Relaxed structures: IrPt

Films of IrPt with (001) faces were cut to different thicknesses. Each has the bulk's composition, and bare surfaces. The in-plane lattice was held at the bulk's, and all atoms relaxed.

The (001) surface of IrPt (I41/amd), 3.9 Å film, relaxed in r2SCAN:
4
Lattice="3.8866 0 0 0 3.8866 0 0 0 14.9387" pbc="T T F"
Pt 1.943 1.943 6.497
Ir 0 0 6.639
Ir 0 1.943 8.3
Pt 1.943 0 8.441

The (001) surface of IrPt (I41/amd), 3.9 Å film, relaxed in PBEsol:
4
Lattice="3.8692 0 0 0 3.8692 0 0 0 14.9387" pbc="T T F"
Pt 1.935 1.935 6.507
Ir 0 0 6.634
Ir 0 1.935 8.305
Pt 1.935 0 8.431

The (001) surface of IrPt (I41/amd), 7.8 Å film, relaxed in r2SCAN:
8
Lattice="3.8866 0 0 0 3.8866 0 0 0 18.8161" pbc="T T F"
Pt 1.943 1.943 6.49
Ir 0 0 6.626
Pt 1.943 0 8.447
Ir 0 1.943 8.418
Pt 0 0 10.369
Ir 1.943 1.943 10.398
Ir 1.943 0 12.19
Pt 0 1.943 12.326

The (001) surface of IrPt (I41/amd), 7.8 Å film, relaxed in PBEsol:
8
Lattice="3.8692 0 0 0 3.8692 0 0 0 18.8161" pbc="T T F"
Pt 1.935 1.935 6.506
Ir 0 0 6.632
Pt 1.935 0 8.45
Ir 0 1.935 8.425
Pt 0 0 10.366
Ir 1.935 1.935 10.391
Ir 1.935 0 12.184
Pt 0 1.935 12.31

The (001) surface of IrPt (I41/amd), 11.6 Å film, relaxed in r2SCAN:
12
Lattice="3.8866 0 0 0 3.8866 0 0 0 22.6936" pbc="T T F"
Pt 1.943 1.943 6.476
Ir 0 0 6.624
Pt 1.943 0 8.426
Ir 0 1.943 8.408
Pt 0 0 10.363
Ir 1.943 1.943 10.374
Ir 1.943 0 12.319
Pt 0 1.943 12.331
Ir 0 0 14.286
Pt 1.943 1.943 14.268
Ir 0 1.943 16.07
Pt 1.943 0 16.218

The (001) surface of IrPt (I41/amd), 11.6 Å film, relaxed in PBEsol:
12
Lattice="3.8692 0 0 0 3.8692 0 0 0 22.6936" pbc="T T F"
Pt 1.935 1.935 6.502
Ir 0 0 6.637
Pt 1.935 0 8.438
Ir 0 1.935 8.422
Pt 0 0 10.368
Ir 1.935 1.935 10.378
Ir 1.935 0 12.316
Pt 0 1.935 12.325
Ir 0 0 14.272
Pt 1.935 1.935 14.255
Ir 0 1.935 16.057
Pt 1.935 0 16.191

The (001) surface of IrPt (I41/amd), 15.5 Å film, relaxed in r2SCAN:
16
Lattice="3.8866 0 0 0 3.8866 0 0 0 26.571" pbc="T T F"
Pt 1.943 1.943 6.473
Ir 0 0 6.616
Pt 1.943 0 8.422
Ir 0 1.943 8.406
Pt 0 0 10.357
Ir 1.943 1.943 10.364
Ir 1.943 0 12.306
Pt 0 1.943 12.313
Ir 0 0 14.265
Pt 1.943 1.943 14.258
Pt 1.943 0 16.214
Ir 0 1.943 16.207
Pt 0 0 18.149
Ir 1.943 1.943 18.165
Ir 1.943 0 19.955
Pt 0 1.943 20.098

The (001) surface of IrPt (I41/amd), 15.5 Å film, relaxed in PBEsol:
16
Lattice="3.8692 0 0 0 3.8692 0 0 0 26.571" pbc="T T F"
Pt 1.935 1.935 6.508
Ir 0 0 6.638
Pt 1.935 0 8.444
Ir 0 1.935 8.428
Pt 0 0 10.37
Ir 1.935 1.935 10.377
Ir 1.935 0 12.31
Pt 0 1.935 12.317
Ir 0 0 14.261
Pt 1.935 1.935 14.254
Pt 1.935 0 16.201
Ir 0 1.935 16.194
Pt 0 0 18.127
Ir 1.935 1.935 18.143
Ir 1.935 0 19.933
Pt 0 1.935 20.063
